Tetragonal Hf3Ta2C3N2 from first principles

This crystal was derived from Hf3Nb2C3N2 (I4/mmm; itself made from HfC by substitution) by replacing Nb by Ta.

How was it computed?
Our DFT code relaxed the cell in PBEsol, with our DFT code's soft PAW datasets, plane waves to 420 eV, Gaussian smearing of 0.1 eV. A copy was also relaxed with the machine-learned potential SevenNet-0 and N12 (VASP).

Computing times, on virtual CPUs of a shared AMD EPYC server
Method | k-points | One run
PBEsol (our DFT code) | 10×10×10 | 82 s on 1 CPU
N12 (VASP) | 10×10×10 | not given
r2SCAN (our DFT code) | 10×10×10 | 52 s on 1 CPU
HSE06 (our DFT code) | 10×10×10 | 42 s on 16 CPUs
SevenNet-0 | n/a | under 1 s on 1 CPU
One run is the wall time to compute the 10-atom cell from scratch, at fixed geometry with those k-points, plus any analysis of its bands, orbitals and charges, which differs between methods.

The formation energy's elemental references include diamond-cubic C. N12 is a nonseparable gradient functional of the Minnesota family, fitted to molecules and solids. The density of states is a broadened average over interpolated bands, and can be 20% or more from the value at the Fermi level itself.

What does the calculation predict?
Formation energy (eV/atom): PBEsol gives −1.235, SevenNet-0 gives −1.198, N12 gives −1.159
Volume per atom (Å³): PBEsol gives 11.39, SevenNet-0 gives 11.69, N12 gives 11.14
Bulk modulus (GPa): PBEsol gives 295, SevenNet-0 gives 282
Density of states at E_F (states/eV per atom): PBEsol gives 0.30, N12 gives 0.30

It has no band gap in PBEsol, and the states at the Fermi level are mainly Ta d and Hf d. It has none in HSE06 either.

What is known of its stability?
At 0 K, PBEsol finds no imaginary vibration at the zone centre.

Where are the atoms?
The crystal is tetragonal (I4/mmm). Its primitive cell in JSON:
{"lattice_angstrom": [[0.0, -3.1758, 0.0], [-3.1758, 0.0, 0.0], [1.5879, -1.5879, -11.2905]], "species": ["C", "C", "C", "N", "N", "Ta", "Ta", "Hf", "Hf", "Hf"], "fractional": [[0.7009, 0.2991, 0.5981], [0.5, 0.5, 0.0], [0.2991, 0.7009, 0.4019], [0.1014, 0.8986, 0.7971], [0.8986, 0.1014, 0.2029], [0.7977, 0.2023, 0.4045], [0.2023, 0.7977, 0.5955], [0.6014, 0.3986, 0.7972], [0.0, 0.0, 0.0], [0.3986, 0.6014, 0.2028]]}